Relaxed structures: MgHg2Se3

In MgHg2Se3, every Se atom was replaced by S or Te. Each began in the structure of MgHg2Se3, and the atoms and the lattice relaxed within its symmetry.

MgHg2Se3 (P-3m1), unstable to distortion according to a learned potential, relaxed in r2SCAN (VASP):
{"group": "P-3m1", "cell": {"a": 4.013, "c": 9.83}, "sites": [["Hg", "2d", "1/3", "2/3", 0.6703], ["Mg", "1a", 0, 0, 0], ["Se", "1b", 0, 0, 0.5], ["Se", "2d", "1/3", "2/3", 0.1529]]}

MgHg2Se3 (P-3m1), unstable to distortion according to a learned potential, relaxed in PBEsol (VASP):
{"group": "P-3m1", "cell": {"a": 3.984, "c": 9.714}, "sites": [["Hg", "2d", "1/3", "2/3", 0.6696], ["Mg", "1a", 0, 0, 0], ["Se", "1b", 0, 0, 0.5], ["Se", "2d", "1/3", "2/3", 0.1547]]}

MgHg2Se3 (P-3m1), unstable to distortion according to a learned potential, relaxed in SCAN+rVV10 (VASP):
{"group": "P-3m1", "cell": {"a": 3.994, "c": 9.754}, "sites": [["Hg", "2d", "1/3", "2/3", 0.669], ["Mg", "1a", 0, 0, 0], ["Se", "1b", 0, 0, 0.5], ["Se", "2d", "1/3", "2/3", 0.1531]]}

MgHg2S3 (P-3m1), unstable to distortion according to a learned potential, relaxed in PBEsol (VASP):
{"group": "P-3m1", "cell": {"a": 3.815, "c": 9.314}, "sites": [["Hg", "2d", "1/3", "2/3", 0.6714], ["Mg", "1a", 0, 0, 0], ["S", "1b", 0, 0, 0.5], ["S", "2d", "1/3", "2/3", 0.1526]]}

MgHg2S3 (P-3m1), unstable to distortion according to a learned potential, relaxed in SCAN+rVV10 (VASP):
{"group": "P-3m1", "cell": {"a": 3.823, "c": 9.365}, "sites": [["Hg", "2d", "1/3", "2/3", 0.6719], ["Mg", "1a", 0, 0, 0], ["S", "1b", 0, 0, 0.5], ["S", "2d", "1/3", "2/3", 0.151]]}

MgHg2Te3 (P-3m1), unstable to distortion according to a learned potential, relaxed in SCAN+rVV10 (VASP):
{"group": "P-3m1", "cell": {"a": 4.253, "c": 10.33}, "sites": [["Hg", "2d", "1/3", "2/3", 0.663], ["Mg", "1a", 0, 0, 0], ["Te", "1b", 0, 0, 0.5], ["Te", "2d", "1/3", "2/3", 0.1595]]}

MgHg2S3 (P-3m1), held on the lattice of MgHg2Se3, relaxed in r2SCAN (VASP):
{"group": "P-3m1", "cell": {"a": 4.013, "c": 9.83}, "sites": [["Hg", "2d", "1/3", "2/3", 0.6709], ["Mg", "1a", 0, 0, 0], ["S", "1b", 0, 0, 0.5], ["S", "2d", "1/3", "2/3", 0.1522]]}

MgHg2S3 (P-3m1), held on the lattice of MgHg2Se3, relaxed in PBEsol (VASP):
{"group": "P-3m1", "cell": {"a": 3.984, "c": 9.714}, "sites": [["Hg", "2d", "1/3", "2/3", 0.6702], ["Mg", "1a", 0, 0, 0], ["S", "1b", 0, 0, 0.5], ["S", "2d", "1/3", "2/3", 0.1545]]}

MgHg2S3 (P-3m1), held on the lattice of MgHg2Se3, relaxed in SCAN+rVV10 (VASP):
{"group": "P-3m1", "cell": {"a": 3.994, "c": 9.754}, "sites": [["Hg", "2d", "1/3", "2/3", 0.6702], ["Mg", "1a", 0, 0, 0], ["S", "1b", 0, 0, 0.5], ["S", "2d", "1/3", "2/3", 0.1523]]}
